Relaxed structures: SrZrO3

Films of SrZrO3 with (100) faces were cut to different thicknesses. Each has the bulk's composition, and bare surfaces. The in-plane lattice was held at the bulk's, and all atoms relaxed.

The (100) surface of SrZrO3 (Pnma), 5.8 Å film, relaxed in PBEsol (VASP):
20
Lattice="8.1721 0 0 0 5.766 0 0 0 18.4022" pbc="T T F"
O 4.198 4.147 6.814
O 8.061 4.147 6.814
Sr 2.043 3.118 7.163
Sr 6.129 2.747 7.484
O 6.129 0.328 7.845
Zr 4.15 5.549 8.148
Zr 8.108 5.549 8.148
O 2.043 5.348 8.272
O 0.308 1.833 8.456
O 3.778 1.833 8.456
O 4.394 4.716 9.946
O 7.864 4.716 9.946
O 6.129 2.465 10.13
Zr 0.064 2.665 10.255
Zr 4.022 2.665 10.255
O 2.043 3.211 10.558
Sr 2.043 5.63 10.918
Sr 6.129 0.235 11.239
O 0.112 1.264 11.588
O 3.974 1.264 11.588

The (100) surface of SrZrO3 (Pnma), 8.7 Å film, relaxed in PBEsol (VASP):
30
Lattice="8.1721 0 0 0 5.766 0 0 0 21.3126" pbc="T T F"
O 0.031 3.87 6.847
O 4.055 3.87 6.847
O 6.129 0.29 7.305
Sr 6.129 2.752 7.639
Sr 2.043 2.742 7.741
O 2.043 0.121 7.814
Zr 4.162 5.548 7.783
Zr 8.096 5.548 7.783
O 4.184 1.676 8.956
O 8.075 1.676 8.956
O 4.423 4.628 9.523
O 7.835 4.628 9.523
O 2.043 3.144 10.29
Sr 2.043 5.682 10.489
Zr 0 2.883 10.656
Zr 4.086 2.883 10.656
Sr 6.129 0.084 10.823
O 6.129 2.622 11.023
O 0.337 1.138 11.79
O 3.749 1.138 11.79
O 0.098 4.09 12.357
O 3.988 4.09 12.357
Zr 0.076 0.218 13.529
Zr 4.01 0.218 13.529
O 6.129 5.645 13.499
Sr 6.129 3.024 13.572
Sr 2.043 3.014 13.674
O 2.043 5.476 14.007
O 4.117 1.896 14.465
O 8.141 1.896 14.465

The (100) surface of SrZrO3 (Pnma), 11.6 Å film, relaxed in PBEsol (VASP):
40
Lattice="8.1721 0 0 0 5.766 0 0 0 24.223" pbc="T T F"
O 4.168 3.933 6.815
O 8.09 3.933 6.815
O 6.129 0.419 7.483
Sr 2.043 2.927 7.531
Sr 6.129 2.821 7.811
Zr 4.156 5.584 7.809
Zr 8.102 5.584 7.809
O 2.043 5.676 7.756
O 0.229 1.746 8.897
O 3.857 1.746 8.897
O 4.368 4.669 9.545
O 7.891 4.669 9.545
Sr 2.043 0.044 10.468
O 6.129 2.503 10.551
Zr 4.09 2.832 10.614
Zr 8.168 2.832 10.614
O 2.043 3.311 10.709
Sr 6.129 5.74 10.961
O 0.304 1.228 11.87
O 3.782 1.228 11.87
O 4.39 4.111 12.353
O 7.868 4.111 12.353
Sr 2.043 2.857 13.262
O 6.129 0.428 13.514
Zr 0.004 5.715 13.609
Zr 4.082 5.715 13.609
O 2.043 5.386 13.672
Sr 6.129 2.927 13.755
O 0.282 1.786 14.678
O 3.805 1.786 14.678
O 4.315 4.629 15.326
O 7.943 4.629 15.326
Zr 0.07 2.701 16.414
Zr 4.016 2.701 16.414
Sr 2.043 5.704 16.412
O 6.129 2.793 16.467
Sr 6.129 0.044 16.692
O 2.043 3.302 16.74
O 0.082 1.05 17.408
O 4.004 1.05 17.408
